Relaxed structures: BeTe

Biaxial strain was applied to BeTe in the (111) plane. Positive strain is tensile. The atoms and the rest of the lattice relaxed, so that the only stress is the imposed one.

BeTe (F-43m), +0.5% biaxial strain in the (111) plane, relaxed in r2SCAN (VASP):
{"group": "R3m", "cell": {"a": 4.024, "c": 9.789}, "sites": [["Be", "3a", 0, 0, 0.9997], ["Te", "3a", 0, 0, 0.2503]]}

BeTe (F-43m), +0.5% biaxial strain in the (111) plane, relaxed in PBEsol (Quantum ESPRESSO):
{"group": "R3m", "cell": {"a": 3.983, "c": 9.688}, "sites": [["Be", "3a", 0, 0, 0.9997], ["Te", "3a", 0, 0, 0.2503]]}

BeTe (F-43m), +0.5% biaxial strain in the (111) plane, relaxed in TM (VASP):
{"group": "R3m", "cell": {"a": 3.982, "c": 9.683}, "sites": [["Be", "3a", 0, 0, 0.9997], ["Te", "3a", 0, 0, 0.2503]]}

BeTe (F-43m), +1% biaxial strain in the (111) plane, relaxed in r2SCAN (VASP):
{"group": "R3m", "cell": {"a": 4.044, "c": 9.771}, "sites": [["Be", "3a", 0, 0, 0.9995], ["Te", "3a", 0, 0, 0.2505]]}

BeTe (F-43m), +1% biaxial strain in the (111) plane, relaxed in PBEsol (Quantum ESPRESSO):
{"group": "R3m", "cell": {"a": 4.003, "c": 9.668}, "sites": [["Be", "3a", 0, 0, 0.0006], ["Te", "3a", 0, 0, 0.7494]]}

BeTe (F-43m), +1% biaxial strain in the (111) plane, relaxed in TM (VASP):
{"group": "R3m", "cell": {"a": 4.001, "c": 9.663}, "sites": [["Be", "3a", 0, 0, 0.9994], ["Te", "3a", 0, 0, 0.2506]]}

BeTe (F-43m), +1.5% biaxial strain in the (111) plane, relaxed in r2SCAN (VASP):
{"group": "R3m", "cell": {"a": 4.064, "c": 9.752}, "sites": [["Be", "3a", 0, 0, 0.0007], ["Te", "3a", 0, 0, 0.7493]]}

BeTe (F-43m), +1.5% biaxial strain in the (111) plane, relaxed in PBEsol (Quantum ESPRESSO):
{"group": "R3m", "cell": {"a": 4.023, "c": 9.648}, "sites": [["Be", "3a", 0, 0, 0.9991], ["Te", "3a", 0, 0, 0.2509]]}

BeTe (F-43m), +1.5% biaxial strain in the (111) plane, relaxed in TM (VASP):
{"group": "R3m", "cell": {"a": 4.021, "c": 9.643}, "sites": [["Be", "3a", 0, 0, 0.9991], ["Te", "3a", 0, 0, 0.2509]]}

BeTe (F-43m), +1.5% biaxial strain in the (111) plane, other dimensions held, relaxed in r2SCAN (VASP):
{"group": "R3m", "cell": {"a": 4.064, "c": 9.808}, "sites": [["Be", "3a", 0, 0, 0.0005], ["Te", "3a", 0, 0, 0.7495]]}

BeTe (F-43m), +1.5% biaxial strain in the (111) plane, other dimensions held, relaxed in PBEsol (Quantum ESPRESSO):
{"group": "R3m", "cell": {"a": 4.023, "c": 9.708}, "sites": [["Be", "3a", 0, 0, 0.9994], ["Te", "3a", 0, 0, 0.2506]]}

BeTe (F-43m), +1.5% biaxial strain in the (111) plane, other dimensions held, relaxed in TM (VASP):
{"group": "R3m", "cell": {"a": 4.021, "c": 9.704}, "sites": [["Be", "3a", 0, 0, 0.9994], ["Te", "3a", 0, 0, 0.2506]]}
